Relaxed structures: Ga4AlN2P3

In Ga4AlN2P3, a fraction x of the P atoms was replaced by As. Every composition used one cell of 20 atoms with 6 of these sites, and the atoms and the lattice relaxed.

Ga4AlN2P3 (Cm), relaxed in r2SCAN (VASP):
{"group": "Cm", "cell": {"a": 6.237, "b": 3.602, "c": 14.872, "beta": 98.04}, "sites": [["Al", "2a", 0.1075, 0.5, 0.8238], ["Ga", "2a", 0.2014, 0, 0.6018], ["Ga", "2a", 0.2944, 0.5, 0.3809], ["Ga", "2a", 0.4031, 0, 0.2106], ["Ga", "2a", 0.4963, 0.5, 0.99], ["N", "2a", 0.1501, 0.5, 0.9514], ["N", "2a", 0.4483, 0, 0.3436], ["P", "2a", 0.049, 0, 0.1484], ["P", "2a", 0.2527, 0, 0.7596], ["P", "2a", 0.3473, 0.5, 0.5399]]}

Ga4AlN2P3 (Cm), relaxed in PBEsol (VASP):
{"group": "Cm", "cell": {"a": 6.217, "b": 3.588, "c": 14.894, "beta": 98.0}, "sites": [["Al", "2a", 0.1082, 0.5, 0.8247], ["Ga", "2a", 0.2006, 0, 0.6017], ["Ga", "2a", 0.2934, 0.5, 0.38], ["Ga", "2a", 0.4037, 0, 0.2113], ["Ga", "2a", 0.4967, 0.5, 0.9899], ["N", "2a", 0.1508, 0.5, 0.9524], ["N", "2a", 0.4478, 0, 0.3437], ["P", "2a", 0.0494, 0, 0.1483], ["P", "2a", 0.253, 0, 0.7589], ["P", "2a", 0.3464, 0.5, 0.5391]]}

Ga4AlN2AsP2 (Pm), relaxed in PBEsol (VASP):
{"group": "Pm", "cell": {"a": 6.282, "b": 3.61, "c": 15.052, "beta": 98.07}, "sites": [["Al", "1a", 0.387, 0, 0.1742], ["Al", "1b", 0.8964, 0.5, 0.174], ["As", "1a", 0.7464, 0, 0.2449], ["As", "1a", 0.9503, 0, 0.8513], ["Ga", "1a", 0.0045, 0, 0.0129], ["Ga", "1a", 0.2083, 0, 0.6176], ["Ga", "1a", 0.5882, 0, 0.787], ["Ga", "1a", 0.8026, 0, 0.4058], ["Ga", "1b", 0.1034, 0.5, 0.7834], ["Ga", "1b", 0.2994, 0.5, 0.3972], ["Ga", "1b", 0.5022, 0.5, 0.0106], ["Ga", "1b", 0.7039, 0.5, 0.6206], ["N", "1a", 0.3495, 0, 0.0478], ["N", "1a", 0.5496, 0, 0.6563], ["N", "1b", 0.0542, 0.5, 0.6531], ["N", "1b", 0.8492, 0.5, 0.0479], ["P", "1a", 0.1574, 0, 0.46], ["P", "1b", 0.2472, 0.5, 0.2404], ["P", "1b", 0.4502, 0.5, 0.8519], ["P", "1b", 0.6502, 0.5, 0.463]]}

Ga8Al2N4As3P3 (Pm), relaxed in PBEsol (VASP):
{"group": "Pm", "cell": {"a": 6.31, "b": 3.626, "c": 15.131, "beta": 98.09}, "sites": [["Al", "1a", 0.3883, 0, 0.1719], ["Al", "1b", 0.8952, 0.5, 0.1736], ["As", "1a", 0.1573, 0, 0.4606], ["As", "1a", 0.7458, 0, 0.2437], ["As", "1a", 0.9504, 0, 0.8526], ["Ga", "1a", 0.0043, 0, 0.0132], ["Ga", "1a", 0.2095, 0, 0.6225], ["Ga", "1a", 0.5898, 0, 0.7882], ["Ga", "1a", 0.7936, 0, 0.4036], ["Ga", "1b", 0.1027, 0.5, 0.7858], ["Ga", "1b", 0.3054, 0.5, 0.3921], ["Ga", "1b", 0.5027, 0.5, 0.0097], ["Ga", "1b", 0.7036, 0.5, 0.6219], ["N", "1a", 0.3502, 0, 0.0464], ["N", "1a", 0.5511, 0, 0.658], ["N", "1b", 0.0535, 0.5, 0.6559], ["N", "1b", 0.8489, 0.5, 0.0481], ["P", "1b", 0.2478, 0.5, 0.2369], ["P", "1b", 0.4506, 0.5, 0.8517], ["P", "1b", 0.6494, 0.5, 0.4634]]}

Ga8Al2N4As5P (Pm), relaxed in PBEsol (VASP):
{"group": "Pm", "cell": {"a": 6.359, "b": 3.658, "c": 15.299, "beta": 98.02}, "sites": [["Al", "1a", 0.3918, 0, 0.1705], ["Al", "1b", 0.8897, 0.5, 0.1724], ["As", "1a", 0.1542, 0, 0.4628], ["As", "1a", 0.7463, 0, 0.2431], ["As", "1a", 0.9504, 0, 0.853], ["As", "1b", 0.2478, 0.5, 0.2409], ["As", "1b", 0.4506, 0.5, 0.8514], ["Ga", "1a", 0.0038, 0, 0.0139], ["Ga", "1a", 0.2072, 0, 0.6229], ["Ga", "1a", 0.5958, 0, 0.7827], ["Ga", "1a", 0.7935, 0, 0.4024], ["Ga", "1b", 0.0934, 0.5, 0.7838], ["Ga", "1b", 0.3084, 0.5, 0.3998], ["Ga", "1b", 0.5045, 0.5, 0.0126], ["Ga", "1b", 0.706, 0.5, 0.6196], ["N", "1a", 0.35, 0, 0.0467], ["N", "1a", 0.5531, 0, 0.6546], ["N", "1b", 0.0504, 0.5, 0.6557], ["N", "1b", 0.8489, 0.5, 0.0484], ["P", "1b", 0.6544, 0.5, 0.4628]]}

Ga4AlN2As3 (Cm), relaxed in r2SCAN (VASP):
{"group": "Cm", "cell": {"a": 6.407, "b": 3.692, "c": 15.317, "beta": 98.04}, "sites": [["Al", "2a", 0.1098, 0.5, 0.8287], ["As", "2a", 0.0486, 0, 0.1477], ["As", "2a", 0.2543, 0, 0.7613], ["As", "2a", 0.347, 0.5, 0.5376], ["Ga", "2a", 0.2019, 0, 0.6027], ["Ga", "2a", 0.2915, 0.5, 0.3765], ["Ga", "2a", 0.4036, 0, 0.2135], ["Ga", "2a", 0.4959, 0.5, 0.9877], ["N", "2a", 0.1507, 0.5, 0.952], ["N", "2a", 0.4466, 0, 0.3421]]}

Ga4AlN2As3 (Cm), relaxed in PBEsol (VASP):
{"group": "Cm", "cell": {"a": 6.381, "b": 3.677, "c": 15.38, "beta": 97.97}, "sites": [["Al", "2a", 0.1098, 0.5, 0.8299], ["As", "2a", 0.0492, 0, 0.1473], ["As", "2a", 0.2536, 0, 0.7605], ["As", "2a", 0.3457, 0.5, 0.5365], ["Ga", "2a", 0.2009, 0, 0.6028], ["Ga", "2a", 0.2919, 0.5, 0.3754], ["Ga", "2a", 0.4049, 0, 0.2149], ["Ga", "2a", 0.4958, 0.5, 0.9872], ["N", "2a", 0.1508, 0.5, 0.9531], ["N", "2a", 0.4474, 0, 0.3425]]}
